Computed properties of InGa3As3Sb (Cm)

The starting structure is that of GaAs (F-43m), with 1/4 of the Ga replaced by In and 1/4 of the As replaced by Sb in one ordered arrangement.

How was it computed?
We optimised the atoms and lattice with plane-wave PBEsol, keeping the symmetry. For comparison we relaxed it with the machine-learned potential PET-OMAD-S.

Computing times, on virtual CPUs of a shared Intel Xeon (Granite Rapids) server
Method | k-points | One run
PBEsol | 7×7×4 | 83 s on 4 CPUs
r2SCAN | 7×7×4 | 4.2 min on 1 CPU
PET-OMAD-S | n/a | under 1 s on 1 CPU
One run is the wall time to compute the 8-atom cell from scratch, at fixed geometry with those k-points, plus any analysis of its bands, orbitals and charges, which differs between methods.

Where are the atoms?
The crystal is monoclinic (Cm). Its primitive cell in extended XYZ format, in Å:
8
Lattice="6.8921 -2.0804 0.0115 6.8921 2.0804 0.0115 -1.2413 0 7.103" pbc="T T T"
Ga 0.055 0 0.114
Ga 10.036 0 1.756
Ga 2.409 0 5.345
As 8.891 0 3.999
As 2.49 0 0.48
As 12.47 0 2.13
In 6.322 0 3.474
Sb 4.984 0 5.873

In has 3 As at 2.59 to 2.62 and 1 Sb at 2.75 Å.

What does the calculation predict?
Formation energy (eV/atom): PBEsol gives −0.204, PET-OMAD-S gives −0.207
Volume per atom (Å³): PBEsol gives 25.47, PET-OMAD-S gives 25.51
Bulk modulus (GPa): PET-OMAD-S gives 55

It has no band gap in PBEsol.

What is known of its stability?
At 0 K, PET-OMAD-S finds no imaginary vibration in a supercell of 64 atoms.